Relaxed structures: SnGe

In SnGe, every Sn atom was replaced by Si, Ti, Pt or Pb. Each began in the structure of SnGe, and the atoms and the lattice relaxed within its symmetry.

SnGe (P-3m1), relaxed in SCAN (VASP):
{"group": "P-3m1", "cell": {"a": 4.328, "c": 14.199}, "sites": [["Ge", "2c", 0, 0, 0.4135], ["Ge", "2d", "1/3", "2/3", 0.8372], ["Sn", "2c", 0, 0, 0.0997], ["Sn", "2d", "1/3", "2/3", 0.6491]]}

SiGe (P-3m1), relaxed in r2SCAN (VASP):
{"group": "P-3m1", "cell": {"a": 3.912, "c": 12.846}, "sites": [["Ge", "2c", 0, 0, 0.4045], ["Ge", "2d", "1/3", "2/3", 0.846], ["Si", "2c", 0, 0, 0.0911], ["Si", "2d", "1/3", "2/3", 0.6578]]}

SiGe (P-3m1), relaxed in PBEsol (VASP):
{"group": "P-3m1", "cell": {"a": 3.909, "c": 12.827}, "sites": [["Ge", "2c", 0, 0, 0.4044], ["Ge", "2d", "1/3", "2/3", 0.8461], ["Si", "2c", 0, 0, 0.0912], ["Si", "2d", "1/3", "2/3", 0.6578]]}

SiGe (P-3m1), relaxed in SCAN (VASP):
{"group": "P-3m1", "cell": {"a": 3.915, "c": 12.846}, "sites": [["Ge", "2c", 0, 0, 0.4045], ["Ge", "2d", "1/3", "2/3", 0.8459], ["Si", "2c", 0, 0, 0.0911], ["Si", "2d", "1/3", "2/3", 0.6575]]}

TiGe (P-3m1), unstable to distortion according to a learned potential, relaxed in r2SCAN (VASP):
{"group": "P-3m1", "cell": {"a": 4.34, "c": 9.984}, "sites": [["Ge", "2c", 0, 0, 0.3812], ["Ge", "2d", "1/3", "2/3", 0.9448], ["Ti", "2c", 0, 0, 0.135], ["Ti", "2d", "1/3", "2/3", 0.6852]]}

TiGe (P-3m1), unstable to distortion according to a learned potential, relaxed in PBEsol (VASP):
{"group": "P-3m1", "cell": {"a": 4.304, "c": 9.89}, "sites": [["Ge", "2c", 0, 0, 0.3807], ["Ge", "2d", "1/3", "2/3", 0.9489], ["Ti", "2c", 0, 0, 0.1345], ["Ti", "2d", "1/3", "2/3", 0.6852]]}

PtGe (P-3m1), unstable to distortion according to a learned potential, relaxed in r2SCAN (VASP):
{"group": "P-3m1", "cell": {"a": 3.486, "c": 15.386}, "sites": [["Ge", "2c", 0, 0, 0.4184], ["Ge", "2d", "1/3", "2/3", 0.8272], ["Pt", "2c", 0, 0, 0.0861], ["Pt", "2d", "1/3", "2/3", 0.6658]]}

PtGe (P-3m1), unstable to distortion according to a learned potential, relaxed in PBEsol (VASP):
{"group": "P-3m1", "cell": {"a": 3.406, "c": 15.571}, "sites": [["Ge", "2c", 0, 0, 0.4195], ["Ge", "2d", "1/3", "2/3", 0.8262], ["Pt", "2c", 0, 0, 0.0844], ["Pt", "2d", "1/3", "2/3", 0.6679]]}

PtGe (P-3m1), unstable to distortion according to a learned potential, relaxed in SCAN (VASP) (doubtful: it relaxed to a cell whose proportions differ from the given one's by over 8%):
{"group": "P-3m1", "cell": {"a": 3.603, "c": 14.614}, "sites": [["Ge", "2c", 0, 0, 0.4132], ["Ge", "2d", "1/3", "2/3", 0.831], ["Pt", "2c", 0, 0, 0.0875], ["Pt", "2d", "1/3", "2/3", 0.6641]]}

PbGe (P-3m1), relaxed in r2SCAN (VASP):
{"group": "P-3m1", "cell": {"a": 4.473, "c": 14.716}, "sites": [["Ge", "2c", 0, 0, 0.4173], ["Ge", "2d", "1/3", "2/3", 0.8351], ["Pb", "2c", 0, 0, 0.102], ["Pb", "2d", "1/3", "2/3", 0.6471]]}

PbGe (P-3m1), relaxed in PBEsol (VASP):
{"group": "P-3m1", "cell": {"a": 4.455, "c": 14.669}, "sites": [["Ge", "2c", 0, 0, 0.4172], ["Ge", "2d", "1/3", "2/3", 0.8352], ["Pb", "2c", 0, 0, 0.1018], ["Pb", "2d", "1/3", "2/3", 0.6473]]}

PbGe (P-3m1), relaxed in SCAN (VASP):
{"group": "P-3m1", "cell": {"a": 4.463, "c": 14.685}, "sites": [["Ge", "2c", 0, 0, 0.4171], ["Ge", "2d", "1/3", "2/3", 0.8356], ["Pb", "2c", 0, 0, 0.1014], ["Pb", "2d", "1/3", "2/3", 0.6474]]}

PtGe (P-3m1), held on the lattice of SnGe, relaxed in r2SCAN (VASP):
{"group": "P-3m1", "cell": {"a": 4.325, "c": 14.203}, "sites": [["Ge", "2c", 0, 0, 0.2715], ["Ge", "2d", "1/3", "2/3", 0.8864], ["Pt", "2c", 0, 0, 0.0944], ["Pt", "2d", "1/3", "2/3", 0.7153]]}

PtGe (P-3m1), held on the lattice of SnGe, relaxed in PBEsol (VASP):
{"group": "P-3m1", "cell": {"a": 4.314, "c": 14.15}, "sites": [["Ge", "2c", 0, 0, 0.2705], ["Ge", "2d", "1/3", "2/3", 0.8896], ["Pt", "2c", 0, 0, 0.0935], ["Pt", "2d", "1/3", "2/3", 0.718]]}

PtGe (P-3m1), held on the lattice of SnGe, relaxed in SCAN (VASP):
{"group": "P-3m1", "cell": {"a": 4.328, "c": 14.199}, "sites": [["Ge", "2c", 0, 0, 0.2675], ["Ge", "2d", "1/3", "2/3", 0.8877], ["Pt", "2c", 0, 0, 0.0924], ["Pt", "2d", "1/3", "2/3", 0.7187]]}
